Relaxed structures: Co3NiSi8

Biaxial strain was applied to Co3NiSi8 in the (110) plane. Positive strain is tensile. The atoms and the rest of the lattice relaxed, so that the only stress is the imposed one.

Co3NiSi8 (Pm-3m), relaxed in r2SCAN+rVV10 (VASP):
{"group": "Pm-3m", "cell": {"a": 5.315}, "sites": [["Co", "3c", 0, 0.5, 0.5], ["Ni", "1a", 0, 0, 0], ["Si", "8g", 0.252, 0.252, 0.252]]}

Co3NiSi8 (Pm-3m), -1.5% biaxial strain in the (110) plane, relaxed in PBE (VASP):
{"group": "Cmmm", "cell": {"a": 7.48, "b": 7.687, "c": 5.289}, "sites": [["Co", "2b", 0, 0.5, 0], ["Co", "4f", 0.25, 0.25, 0.5], ["Ni", "2a", 0, 0, 0], ["Si", "8n", 0, 0.2521, 0.2483], ["Si", "8o", 0.248, 0.5, 0.2555]]}

Co3NiSi8 (Pm-3m), -3% biaxial strain in the (110) plane, relaxed in PBE (VASP):
{"group": "Cmmm", "cell": {"a": 7.366, "b": 7.772, "c": 5.208}, "sites": [["Co", "2b", 0, 0.5, 0], ["Co", "4f", 0.25, 0.25, 0.5], ["Ni", "2a", 0, 0, 0], ["Si", "8n", 0, 0.2521, 0.2451], ["Si", "8o", 0.2481, 0.5, 0.2583]]}

Co3NiSi8 (Pm-3m), -4.5% biaxial strain in the (110) plane, relaxed in PBE (VASP):
{"group": "Cmmm", "cell": {"a": 7.252, "b": 7.861, "c": 5.128}, "sites": [["Co", "2b", 0, 0.5, 0], ["Co", "4f", 0.25, 0.25, 0.5], ["Ni", "2a", 0, 0, 0], ["Si", "8n", 0, 0.2522, 0.2421], ["Si", "8o", 0.2482, 0.5, 0.261]]}

Co3NiSi8 (Pm-3m), -4.5% biaxial strain in the (110) plane, relaxed in r2SCAN+rVV10 (VASP):
{"group": "Cmmm", "cell": {"a": 7.179, "b": 7.775, "c": 5.076}, "sites": [["Co", "2b", 0, 0.5, 0], ["Co", "4f", 0.25, 0.25, 0.5], ["Ni", "2a", 0, 0, 0], ["Si", "8n", 0, 0.2521, 0.2423], ["Si", "8o", 0.2483, 0.5, 0.2608]]}

Co3NiSi8 (Pm-3m), -4.5% biaxial strain in the (110) plane, other dimensions held, relaxed in PBE (VASP):
{"group": "Cmmm", "cell": {"a": 7.252, "b": 7.594, "c": 5.128}, "sites": [["Co", "2b", 0, 0.5, 0], ["Co", "4f", 0.25, 0.25, 0.5], ["Ni", "2a", 0, 0, 0], ["Si", "8n", 0, 0.2518, 0.2456], ["Si", "8o", 0.2483, 0.5, 0.2575]]}
